Relaxed structures: BaTiO3

Biaxial strain was applied to BaTiO3 in the (001) plane. Positive strain is tensile. The atoms and the rest of the lattice relaxed, so that the only stress is the imposed one.

BaTiO3 (P4mm), -1% biaxial strain in the (001) plane, relaxed in PBEsol (VASP):
{"group": "P4mm", "cell": {"a": 3.928, "c": 4.129}, "sites": [["Ba", "1b", 0.5, 0.5, 0.5852], ["O", "1a", 0, 0, 0.5469], ["O", "2c", 0, 0.5, 0.0622], ["Ti", "1a", 0, 0, 0.1035]]}

BaTiO3 (P4mm), -0.5% biaxial strain in the (001) plane, relaxed in PBEsol (VASP):
{"group": "P4mm", "cell": {"a": 3.948, "c": 4.098}, "sites": [["Ba", "1b", 0.5, 0.5, 0.5836], ["O", "1a", 0, 0, 0.5491], ["O", "2c", 0, 0.5, 0.063], ["Ti", "1a", 0, 0, 0.1012]]}

BaTiO3 (P4mm), +0.5% biaxial strain in the (001) plane, relaxed in PBEsol (VASP):
{"group": "P4mm", "cell": {"a": 3.987, "c": 4.044}, "sites": [["Ba", "1b", 0.5, 0.5, 0.5812], ["O", "1a", 0, 0, 0.553], ["O", "2c", 0, 0.5, 0.0644], ["Ti", "1a", 0, 0, 0.097]]}

BaTiO3 (P4mm), +1% biaxial strain in the (001) plane, relaxed in PBEsol (VASP):
{"group": "P4mm", "cell": {"a": 4.007, "c": 4.02}, "sites": [["Ba", "1b", 0.5, 0.5, 0.5802], ["O", "1a", 0, 0, 0.5546], ["O", "2c", 0, 0.5, 0.065], ["Ti", "1a", 0, 0, 0.0951]]}

BaTiO3 (P4mm), +1% biaxial strain in the (001) plane, other dimensions held, relaxed in PBEsol (VASP):
{"group": "P4mm", "cell": {"a": 4.007, "c": 4.07}, "sites": [["Ba", "1b", 0.5, 0.5, 0.5827], ["O", "1a", 0, 0, 0.55], ["O", "2c", 0, 0.5, 0.0639], ["Ti", "1a", 0, 0, 0.0994]]}
